Relaxed structures: PtPdGe2

Films of PtPdGe2 with (010) faces were cut to different thicknesses. Each has the bulk's composition, and bare surfaces. Indices refer to the conventional cell of the ordered crystal (Pmn21). The in-plane lattice was held at the bulk's, and all atoms relaxed.

The (010) surface of PtPdGe2 (Pmn21), 5.7 Å film, relaxed in PBEsol (Quantum ESPRESSO):
8
Lattice="6.1302 0 0 0 3.648 0 0 0 17.9551" pbc="T T F"
Ge 2.494 1.824 6.611
Pd 4.97 1.824 7.504
Pt 1.157 0 7.611
Ge 3.639 0 8.568
Ge 0.574 1.824 9.387
Pt 4.222 1.824 10.344
Pd 1.905 0 10.451
Ge 5.559 0 11.344

The (010) surface of PtPdGe2 (Pmn21), 17.2 Å film, relaxed in PBEsol (Quantum ESPRESSO):
24
Lattice="6.1302 0 0 0 3.648 0 0 0 29.4009" pbc="T T F"
Ge 2.467 1.824 6.566
Pt 1.131 0 7.584
Pd 4.893 1.824 7.563
Ge 3.576 0 8.549
Ge 0.547 1.824 9.288
Pt 4.246 1.824 10.42
Pd 1.958 0 10.472
Ge 5.661 0 11.412
Ge 2.558 1.824 12.238
Pd 4.979 1.824 13.238
Pt 1.167 0 13.307
Ge 3.598 0 14.338
Ge 0.533 1.824 15.063
Pt 4.232 1.824 16.094
Pd 1.914 0 16.163
Ge 5.623 0 17.163
Ge 2.596 1.824 17.988
Pd 5.023 1.824 18.929
Pt 1.181 0 18.98
Ge 3.612 0 20.113
Ge 0.511 1.824 20.852
Pd 1.828 0 21.838
Pt 4.196 1.824 21.816
Ge 5.532 0 22.835
